Monoclinic Rb8GaNbO8 from first principles

This crystal was built from K8GaNbO8 (P-1; itself made from K4IrO4 by substitution) by replacing K by Rb.

PBE: plane-wave DFT (VASP), gave the structure
SevenNet-l3i5: machine-learned potential, relaxed for itself

Computing times, on virtual CPUs of a shared server
Method | k-points | One run
PBE (VASP) | 5×4×2 | 3.9 min on 8 CPUs
r2SCAN (VASP) | 5×4×2 | 7.1 min on 8 CPUs
SevenNet-l3i5 | n/a | under 1 s on 1 CPU
One run is the wall time to compute the 18-atom cell from scratch, at fixed geometry with those k-points, plus any analysis of its bands, orbitals and charges, which differs between methods.

A machine-learned potential finds that this structure, once disturbed, distorts and gains at least 306 meV per atom.

Property | PBE | SevenNet-l3i5
Formation energy (eV/atom) | −1.426 | −1.438
Volume per atom (Å³) | 23.72 | 23.32
Bulk modulus (GPa) | n/a | 17

It has no band gap in PBE. Local-orbital LDA in the program SIESTA disagrees on the volume per atom, giving 19.97 Å³.

At 0 K, SevenNet-l3i5 finds it unstable, with imaginary vibration at the zone centre (down to 196i cm⁻¹).

The crystal is monoclinic (C2/m). Its primitive cell in extended XYZ format, in Å:
18
Lattice="5.4749 -0.606 0.3103 -2.0716 6.5149 0.2294 -0.8035 -0.9602 12.3015" pbc="T T T"
O 2.574 0.963 5.518
O -0.015 0.78 1.783
O 0.274 4.916 4.77
O 3.163 4.138 1.315
O -0.563 0.811 11.526
O 2.326 0.033 8.071
O 2.614 4.168 11.058
O 0.026 3.986 7.323
Rb 2.684 0.604 2.869
Rb -0.054 2.189 5.223
Rb 3.049 4.525 4.082
Rb 0.304 3.48 1.43
Rb -0.45 0.424 8.759
Rb 2.296 1.469 11.411
Rb -0.084 4.345 9.972
Rb 2.653 2.76 7.618
Ga 2.336 -0.783 6.306
Nb 0 0 0

Rb has 4 O at 2.68 to 2.94 Å; Nb has 4 O at 1.95 Å; Ga has 4 O at 1.93 to 1.94 Å.